Relaxed structures: Na2TeO3

In Na2TeO3, one O atom in 24 (site 3 of 3) was replaced by P or S. All runs used one cell of 48 atoms, in which the atoms and the lattice relaxed.

Na2TeO3 (P21/c), relaxed in r2SCAN+D4:
{"group": "P2_1/c", "cell": {"a": 4.915, "b": 10.183, "c": 6.797, "beta": 92.06}, "sites": [["Na", "4e", 0.2438, 0.2461, 0.4058], ["Na", "4e", 0.2546, 0.5868, 0.8589], ["O", "4e", 0.1405, 0.0951, 0.1491], ["O", "4e", 0.2515, 0.0636, 0.6639], ["O", "4e", 0.2717, 0.7169, 0.1451], ["Te", "4e", 0.2399, 0.5822, 0.3339]]}

P substituting for O (site 3 of 3) in Na2TeO3 (P21/c), 1 in 24, spin-polarized, relaxed in HSE06:
48
Lattice="-4.787 0.0627 -6.9952 5.2536 0.0235 -7.0411 0.041 -10.4589 0.0658" pbc="T T T"
O 1.119 -0.951 -12.969
Na 1.782 -9.449 -11.809
Te 1.572 -5.94 -11.796
O -0.8 -9.755 -11.672
O -0.284 -6.116 -11.644
O -0.966 -2.147 -11.529
Na 1.575 -2.503 -11.142
Na -1.015 -7.702 -9.77
P 1.818 -7.907 -9.514
Na -0.961 -0.887 -9.502
O 0.977 -4.131 -9.372
Te -0.88 -4.277 -9.277
O 1.516 -0.776 -9.171
Te -3.505 -9.573 -8.153
O -1.032 -5.764 -8.15
O 4.074 -5.797 -8.13
O 3.915 -2.973 -8.051
Te 1.455 -9.719 -7.997
Na -3.474 -6.015 -7.961
O -1.14 -2.941 -7.992
O -0.425 -9.54 -7.926
Na 1.494 -5.826 -7.75
Na 1.495 -2.591 -7.652
Na -3.553 -2.601 -7.643
Na 4.012 -7.745 -6.419
Na -0.949 -7.777 -6.308
O -3.419 -7.333 -6.018
Na -1.1 -4.27 -5.969
Na 3.954 -4.271 -6.028
O 1.633 -7.395 -5.89
O -3.605 -4.472 -5.894
O 0.867 -1.076 -5.888
Te -0.989 -0.889 -5.791
Te 4.047 -0.875 -5.831
O 1.477 -4.546 -5.75
O -1.017 -9.801 -4.674
Te 1.382 -6.04 -4.624
Na 1.553 -9.58 -4.501
O -0.475 -6.209 -4.54
O -1.259 -2.194 -4.467
Na 1.36 -2.584 -4.127
Na -0.754 -8.029 -3.008
O 1.528 -8.3 -2.46
Na -1.251 -0.927 -2.464
O 0.75 -4.219 -2.429
Te -1.109 -4.374 -2.265
O 1.359 -0.677 -2.324
O -0.574 -9.48 -1.049

P substituting for O (site 3 of 3) in Na2TeO3 (P21/c), 1 in 24, spin-polarized, relaxed in PBEsol:
48
Lattice="-4.7836 -0.0081 -6.8829 5.204 -0.0366 -6.8967 0.0297 -10.3762 -0.0326" pbc="T T T"
O -0.853 -9.803 -11.571
Na 1.661 -9.579 -11.485
Te 1.476 -6.068 -11.542
O -0.412 -6.182 -11.419
O -1.01 -2.291 -11.403
Na 1.545 -2.632 -11.033
Na -1.002 -7.768 -9.62
Na -1.016 -0.975 -9.432
P 1.905 -7.77 -9.338
O 0.971 -4.221 -9.315
Te -0.916 -4.342 -9.197
O 1.445 -0.822 -9.173
Te 1.358 -9.693 -8.048
Te -3.483 -9.603 -8.027
O -1.057 -5.81 -8.01
O 3.875 -2.942 -7.964
O -0.548 -9.565 -7.879
Na -3.485 -6.077 -7.856
O 4.063 -5.767 -7.899
O -1.126 -2.96 -7.911
Na 1.446 -5.813 -7.589
Na -3.548 -2.652 -7.598
Na 1.45 -2.631 -7.608
Na 3.926 -7.746 -6.356
Na -0.986 -7.757 -6.211
O -3.466 -7.406 -5.934
Na -1.121 -4.302 -5.894
Na 3.905 -4.278 -5.944
O -4.097 -1.027 -5.915
O 0.879 -1.043 -5.911
O 1.544 -7.412 -5.783
O -3.583 -4.509 -5.78
Te -1.015 -0.917 -5.778
Te 3.998 -0.907 -5.819
O 1.444 -4.527 -5.668
O -1.062 -9.785 -4.668
Na 1.525 -9.537 -4.484
Te 1.349 -6.023 -4.503
O -1.207 -2.276 -4.452
O -0.541 -6.164 -4.415
Na 1.334 -2.599 -4.149
Na -0.727 -8.043 -2.992
O 0.779 -4.209 -2.459
Na -1.206 -0.921 -2.493
O 1.517 -8.207 -2.441
Te -1.11 -4.357 -2.288
O 1.367 -0.685 -2.3
O -0.584 -9.463 -1.04

P substituting for O (site 3 of 3) in Na2TeO3 (P21/c), 1 in 24, spin-polarized, relaxed in r2SCAN:
48
Lattice="-4.753 0.0533 -6.934 5.2365 0.0142 -6.9933 0.041 -10.3796 0.0519" pbc="T T T"
O 1.141 -0.961 -12.869
Na 1.789 -9.393 -11.711
Te 1.593 -5.9 -11.723
O -0.774 -9.678 -11.554
O -0.275 -6.088 -11.554
O -0.947 -2.167 -11.427
Na 1.579 -2.487 -11.039
Na -0.98 -7.719 -9.756
P 1.842 -7.817 -9.451
Na -0.947 -0.902 -9.428
O 1.005 -4.118 -9.307
Te -0.862 -4.271 -9.209
O 1.519 -0.797 -9.143
Te -3.466 -9.516 -8.085
O -1.002 -5.754 -8.053
Te 1.467 -9.654 -7.968
O 4.057 -5.778 -8.049
O 3.902 -2.939 -7.988
O -0.428 -9.474 -7.899
Na -3.442 -5.997 -7.923
O -1.112 -2.915 -7.925
Na 1.501 -5.784 -7.678
Na -3.53 -2.607 -7.566
Na 1.495 -2.592 -7.578
Na 4.004 -7.679 -6.405
Na -0.933 -7.693 -6.31
O -3.398 -7.304 -5.993
Na 3.939 -4.237 -5.983
O 1.629 -7.359 -5.854
O -3.592 -4.423 -5.893
Na -1.081 -4.243 -5.921
O 0.882 -1.075 -5.849
Te -0.986 -0.894 -5.755
Te 4.024 -0.867 -5.789
O 1.478 -4.49 -5.716
O -1.005 -9.727 -4.63
Te 1.386 -5.994 -4.579
Na 1.535 -9.508 -4.486
O -0.484 -6.162 -4.508
O -1.242 -2.214 -4.425
Na 1.355 -2.559 -4.08
Na -0.741 -7.979 -3.003
O 1.525 -8.219 -2.458
O 0.755 -4.193 -2.417
Na -1.234 -0.921 -2.448
Te -1.117 -4.344 -2.254
O 1.347 -0.69 -2.328
O -0.58 -9.407 -1.043

P substituting for O (site 3 of 3) in Na2TeO3 (P21/c), 1 in 24, spin-polarized, relaxed in r2SCAN+D4:
48
Lattice="-4.7196 0.0542 -6.8833 5.2148 0.0135 -6.9526 0.0426 -10.3297 0.0519" pbc="T T T"
O 1.152 -0.956 -12.794
Na 1.791 -9.36 -11.615
Te 1.603 -5.869 -11.642
O -0.755 -9.628 -11.47
O -0.265 -6.055 -11.47
O -0.93 -2.163 -11.352
Na 1.584 -2.476 -10.973
Na -0.962 -7.685 -9.691
P 1.84 -7.768 -9.389
Na -0.928 -0.893 -9.37
O 1.016 -4.1 -9.259
Te -0.852 -4.25 -9.159
O 1.528 -0.788 -9.098
Te -3.431 -9.471 -8.013
O 4.036 -5.761 -8.008
O -0.989 -5.727 -7.995
Te 1.48 -9.605 -7.909
Na -3.416 -5.973 -7.871
O -1.091 -2.891 -7.875
O 3.889 -2.922 -7.942
O -0.416 -9.43 -7.836
Na 1.496 -5.753 -7.624
Na -3.502 -2.595 -7.519
Na 1.496 -2.581 -7.533
Na 3.989 -7.646 -6.36
Na -0.922 -7.655 -6.265
Na 3.924 -4.215 -5.95
O -3.374 -7.277 -5.949
O -3.565 -4.396 -5.859
Na -1.066 -4.222 -5.884
O 1.624 -7.331 -5.814
O 0.888 -1.067 -5.82
Te 4.002 -0.862 -5.763
O 1.479 -4.463 -5.678
Te -0.981 -0.89 -5.726
O -0.997 -9.681 -4.59
O -0.481 -6.128 -4.468
Te 1.389 -5.964 -4.538
Na 1.527 -9.462 -4.449
O -1.228 -2.214 -4.398
Na 1.354 -2.543 -4.055
Na -0.735 -7.936 -2.969
O 1.519 -8.171 -2.433
O 0.757 -4.176 -2.411
Na -1.22 -0.914 -2.437
Te -1.116 -4.325 -2.252
O 1.343 -0.689 -2.317
O -0.579 -9.365 -1.021

S substituting for O (site 3 of 3) in Na2TeO3 (P21/c), 1 in 24, relaxed in PBEsol:
48
Lattice="-4.7581 0.014 -6.9059 5.1475 0.0187 -6.8996 -0.0049 -10.3806 0.0243" pbc="T T T"
O -0.943 -9.752 -11.525
Na 1.576 -9.495 -11.476
Te 1.461 -5.97 -11.545
O -0.432 -6.085 -11.42
O -1.026 -2.235 -11.404
Na 1.515 -2.59 -11.072
Na -1.054 -7.719 -9.599
S 1.636 -7.913 -9.375
Na -0.998 -0.896 -9.417
O 0.968 -4.178 -9.34
Te -0.921 -4.291 -9.224
O 1.476 -0.741 -9.071
Te -3.54 -9.536 -7.987
O -1.058 -5.765 -8.044
O 3.99 -5.746 -8.022
O -1.125 -2.91 -7.93
O 3.846 -2.897 -7.949
Te 1.356 -9.682 -7.829
O -0.539 -9.509 -7.757
Na -3.465 -6.014 -7.844
Na 1.473 -5.872 -7.682
Na -3.531 -2.605 -7.626
Na 1.429 -2.623 -7.613
Na 3.884 -7.757 -6.198
Na -1.039 -7.775 -6.117
Na 3.868 -4.257 -5.97
O -3.465 -7.385 -5.929
Na -1.112 -4.289 -5.941
O -4.074 -1.005 -5.919
O 0.858 -1.011 -5.924
O 1.506 -7.42 -5.801
O -3.57 -4.495 -5.819
Te -1.043 -0.901 -5.787
Te 3.939 -0.877 -5.801
O 1.423 -4.536 -5.714
O -1.131 -9.785 -4.61
Te 1.322 -6.016 -4.531
O -1.212 -2.266 -4.466
Na 1.388 -9.511 -4.366
O -0.567 -6.136 -4.414
Na 1.325 -2.584 -4.169
Na -0.888 -7.743 -2.682
O 0.793 -4.184 -2.483
Na -1.21 -0.875 -2.506
O 1.422 -8.157 -2.368
Te -1.098 -4.313 -2.33
O 1.332 -0.635 -2.296
O -0.668 -9.432 -0.956
